Relaxed structures: LaPtSn

Biaxial strain was applied to LaPtSn in the (11-20) plane. Positive strain is tensile. The atoms and the rest of the lattice relaxed, so that the only stress is the imposed one.

LaPtSn (P-6m2), relaxed in r2SCAN (our DFT code):
{"group": "P-6m2", "cell": {"a": 4.695, "c": 3.941}, "sites": [["La", "1a", 0, 0, 0], ["Pt", "1d", "1/3", "2/3", 0.5], ["Sn", "1f", "2/3", "1/3", 0.5]]}

LaPtSn (P-6m2), relaxed in LDA (VASP):
{"group": "P-6m2", "cell": {"a": 4.65, "c": 3.767}, "sites": [["La", "1a", 0, 0, 0], ["Pt", "1d", "1/3", "2/3", 0.5], ["Sn", "1f", "2/3", "1/3", 0.5]]}

LaPtSn (P-6m2), relaxed in rMS-RPBEl (VASP):
{"group": "P-6m2", "cell": {"a": 4.684, "c": 3.914}, "sites": [["La", "1a", 0, 0, 0], ["Pt", "1d", "1/3", "2/3", 0.5], ["Sn", "1f", "2/3", "1/3", 0.5]]}

LaPtSn (P-6m2), relaxed in r2SCAN+rVV10 (VASP):
{"group": "P-6m2", "cell": {"a": 4.688, "c": 3.897}, "sites": [["La", "1a", 0, 0, 0], ["Pt", "1d", "1/3", "2/3", 0.5], ["Sn", "1f", "2/3", "1/3", 0.5]]}

LaPtSn (P-6m2), relaxed in HSE06 (our DFT code):
{"group": "P-6m2", "cell": {"a": 4.695, "c": 3.906}, "sites": [["La", "1a", 0, 0, 0], ["Pt", "1d", "1/3", "2/3", 0.5], ["Sn", "1f", "2/3", "1/3", 0.5]]}

LaPtSn (P-6m2), relaxed in HSEsol (our DFT code):
{"group": "P-6m2", "cell": {"a": 4.66, "c": 3.852}, "sites": [["La", "1a", 0, 0, 0], ["Pt", "1d", "1/3", "2/3", 0.5], ["Sn", "1f", "2/3", "1/3", 0.5]]}

LaPtSn (P-6m2), -1.2% biaxial strain in the (11-20) plane, relaxed in r2SCAN (our DFT code):
{"group": "Amm2", "cell": {"a": 3.894, "b": 4.763, "c": 8.035}, "sites": [["La", "2a", 0, 0, 0.005], ["Pt", "2b", 0.5, 0, 0.3285], ["Sn", "2b", 0.5, 0, 0.6664]]}

LaPtSn (P-6m2), -1.2% biaxial strain in the (11-20) plane, relaxed in PBEsol (our DFT code):
{"group": "Amm2", "cell": {"a": 3.76, "b": 4.74, "c": 8.005}, "sites": [["La", "2a", 0, 0, 0.004], ["Pt", "2b", 0.5, 0, 0.3294], ["Sn", "2b", 0.5, 0, 0.6666]]}

LaPtSn (P-6m2), -1.2% biaxial strain in the (11-20) plane, relaxed in rMS-RPBEl (VASP):
{"group": "Amm2", "cell": {"a": 3.867, "b": 4.748, "c": 8.015}, "sites": [["La", "2a", 0, 0, 0.0048], ["Pt", "2b", 0.5, 0, 0.329], ["Sn", "2b", 0.5, 0, 0.6662]]}

LaPtSn (P-6m2), -1.2% biaxial strain in the (11-20) plane, relaxed in r2SCAN+rVV10 (VASP):
{"group": "Amm2", "cell": {"a": 3.85, "b": 4.753, "c": 8.022}, "sites": [["La", "2a", 0, 0, 0.0046], ["Pt", "2b", 0.5, 0, 0.3289], ["Sn", "2b", 0.5, 0, 0.6665]]}

LaPtSn (P-6m2), -1.2% biaxial strain in the (11-20) plane, relaxed in HSE06 (our DFT code):
{"group": "Amm2", "cell": {"a": 3.857, "b": 4.764, "c": 8.038}, "sites": [["La", "2a", 0, 0, 0.0049], ["Pt", "2b", 0.5, 0, 0.3285], ["Sn", "2b", 0.5, 0, 0.6666]]}

LaPtSn (P-6m2), -1.2% biaxial strain in the (11-20) plane, relaxed in HSEsol (our DFT code):
{"group": "Amm2", "cell": {"a": 3.806, "b": 4.727, "c": 7.974}, "sites": [["La", "2a", 0, 0, 0.0046], ["Pt", "2b", 0.5, 0, 0.3287], ["Sn", "2b", 0.5, 0, 0.6667]]}

LaPtSn (P-6m2), -2.4% biaxial strain in the (11-20) plane, relaxed in r2SCAN (our DFT code):
{"group": "Amm2", "cell": {"a": 3.847, "b": 4.826, "c": 7.937}, "sites": [["La", "2a", 0, 0, 0.0088], ["Pt", "2b", 0.5, 0, 0.3248], ["Sn", "2b", 0.5, 0, 0.6664]]}

LaPtSn (P-6m2), -2.4% biaxial strain in the (11-20) plane, relaxed in PBEsol (our DFT code):
{"group": "Amm2", "cell": {"a": 3.715, "b": 4.799, "c": 7.908}, "sites": [["La", "2a", 0, 0, 0.0071], ["Pt", "2b", 0.5, 0, 0.3263], ["Sn", "2b", 0.5, 0, 0.6666]]}

LaPtSn (P-6m2), -2.4% biaxial strain in the (11-20) plane, relaxed in rMS-RPBEl (VASP):
{"group": "Amm2", "cell": {"a": 3.82, "b": 4.807, "c": 7.917}, "sites": [["La", "2a", 0, 0, 0.0084], ["Pt", "2b", 0.5, 0, 0.3255], ["Sn", "2b", 0.5, 0, 0.6661]]}

LaPtSn (P-6m2), -2.4% biaxial strain in the (11-20) plane, relaxed in r2SCAN+rVV10 (VASP):
{"group": "Amm2", "cell": {"a": 3.804, "b": 4.812, "c": 7.925}, "sites": [["La", "2a", 0, 0, 0.0079], ["Pt", "2b", 0.5, 0, 0.3256], ["Sn", "2b", 0.5, 0, 0.6665]]}

LaPtSn (P-6m2), -2.4% biaxial strain in the (11-20) plane, relaxed in HSE06 (our DFT code):
{"group": "Amm2", "cell": {"a": 3.81, "b": 4.821, "c": 7.94}, "sites": [["La", "2a", 0, 0, 0.0083], ["Pt", "2b", 0.5, 0, 0.3252], ["Sn", "2b", 0.5, 0, 0.6666]]}

LaPtSn (P-6m2), -2.4% biaxial strain in the (11-20) plane, relaxed in HSEsol (our DFT code):
{"group": "Amm2", "cell": {"a": 3.759, "b": 4.783, "c": 7.877}, "sites": [["La", "2a", 0, 0, 0.0079], ["Pt", "2b", 0.5, 0, 0.3255], ["Sn", "2b", 0.5, 0, 0.6666]]}

LaPtSn (P-6m2), -3.6% biaxial strain in the (11-20) plane, relaxed in r2SCAN (our DFT code):
{"group": "Amm2", "cell": {"a": 3.8, "b": 4.882, "c": 7.84}, "sites": [["La", "2a", 0, 0, 0.0112], ["Pt", "2b", 0.5, 0, 0.3223], ["Sn", "2b", 0.5, 0, 0.6665]]}

LaPtSn (P-6m2), -3.6% biaxial strain in the (11-20) plane, relaxed in PBEsol (our DFT code):
{"group": "Amm2", "cell": {"a": 3.669, "b": 4.852, "c": 7.81}, "sites": [["La", "2a", 0, 0, 0.0093], ["Pt", "2b", 0.5, 0, 0.324], ["Sn", "2b", 0.5, 0, 0.6667]]}

LaPtSn (P-6m2), -3.6% biaxial strain in the (11-20) plane, relaxed in LDA (VASP):
{"group": "Amm2", "cell": {"a": 3.631, "b": 4.824, "c": 7.765}, "sites": [["La", "2a", 0, 0, 0.009], ["Pt", "2b", 0.5, 0, 0.3242], ["Sn", "2b", 0.5, 0, 0.6668]]}

LaPtSn (P-6m2), -3.6% biaxial strain in the (11-20) plane, relaxed in rMS-RPBEl (VASP):
{"group": "Amm2", "cell": {"a": 3.774, "b": 4.861, "c": 7.82}, "sites": [["La", "2a", 0, 0, 0.0107], ["Pt", "2b", 0.5, 0, 0.323], ["Sn", "2b", 0.5, 0, 0.6662]]}

LaPtSn (P-6m2), -3.6% biaxial strain in the (11-20) plane, relaxed in r2SCAN+rVV10 (VASP):
{"group": "Amm2", "cell": {"a": 3.757, "b": 4.866, "c": 7.827}, "sites": [["La", "2a", 0, 0, 0.0102], ["Pt", "2b", 0.5, 0, 0.3233], ["Sn", "2b", 0.5, 0, 0.6665]]}

LaPtSn (P-6m2), -3.6% biaxial strain in the (11-20) plane, relaxed in HSE06 (our DFT code):
{"group": "Amm2", "cell": {"a": 3.763, "b": 4.872, "c": 7.843}, "sites": [["La", "2a", 0, 0, 0.0105], ["Pt", "2b", 0.5, 0, 0.3229], ["Sn", "2b", 0.5, 0, 0.6666]]}

LaPtSn (P-6m2), -3.6% biaxial strain in the (11-20) plane, relaxed in HSEsol (our DFT code):
{"group": "Amm2", "cell": {"a": 3.713, "b": 4.833, "c": 7.781}, "sites": [["La", "2a", 0, 0, 0.01], ["Pt", "2b", 0.5, 0, 0.3233], ["Sn", "2b", 0.5, 0, 0.6667]]}

LaPtSn (P-6m2), -3.6% biaxial strain in the (11-20) plane, other dimensions held, relaxed in r2SCAN (our DFT code):
{"group": "Amm2", "cell": {"a": 3.8, "b": 4.695, "c": 7.84}, "sites": [["La", "2a", 0, 0, 0.0053], ["Pt", "2b", 0.5, 0, 0.328], ["Sn", "2b", 0.5, 0, 0.6667]]}

LaPtSn (P-6m2), -3.6% biaxial strain in the (11-20) plane, other dimensions held, relaxed in PBEsol (our DFT code):
{"group": "Amm2", "cell": {"a": 3.669, "b": 4.678, "c": 7.81}, "sites": [["La", "2a", 0, 0, 0.0044], ["Pt", "2b", 0.5, 0, 0.3287], ["Sn", "2b", 0.5, 0, 0.6669]]}

LaPtSn (P-6m2), -3.6% biaxial strain in the (11-20) plane, other dimensions held, relaxed in rMS-RPBEl (VASP):
{"group": "Amm2", "cell": {"a": 3.774, "b": 4.683, "c": 7.82}, "sites": [["La", "2a", 0, 0, 0.0051], ["Pt", "2b", 0.5, 0, 0.3283], ["Sn", "2b", 0.5, 0, 0.6667]]}

LaPtSn (P-6m2), -3.6% biaxial strain in the (11-20) plane, other dimensions held, relaxed in r2SCAN+rVV10 (VASP):
{"group": "Amm2", "cell": {"a": 3.757, "b": 4.688, "c": 7.827}, "sites": [["La", "2a", 0, 0, 0.005], ["Pt", "2b", 0.5, 0, 0.3283], ["Sn", "2b", 0.5, 0, 0.6667]]}

LaPtSn (P-6m2), -3.6% biaxial strain in the (11-20) plane, other dimensions held, relaxed in HSE06 (our DFT code):
{"group": "Amm2", "cell": {"a": 3.763, "b": 4.697, "c": 7.843}, "sites": [["La", "2a", 0, 0, 0.0051], ["Pt", "2b", 0.5, 0, 0.328], ["Sn", "2b", 0.5, 0, 0.6669]]}

LaPtSn (P-6m2), -3.6% biaxial strain in the (11-20) plane, other dimensions held, relaxed in HSEsol (our DFT code):
{"group": "Amm2", "cell": {"a": 3.713, "b": 4.66, "c": 7.781}, "sites": [["La", "2a", 0, 0, 0.0049], ["Pt", "2b", 0.5, 0, 0.3282], ["Sn", "2b", 0.5, 0, 0.6669]]}
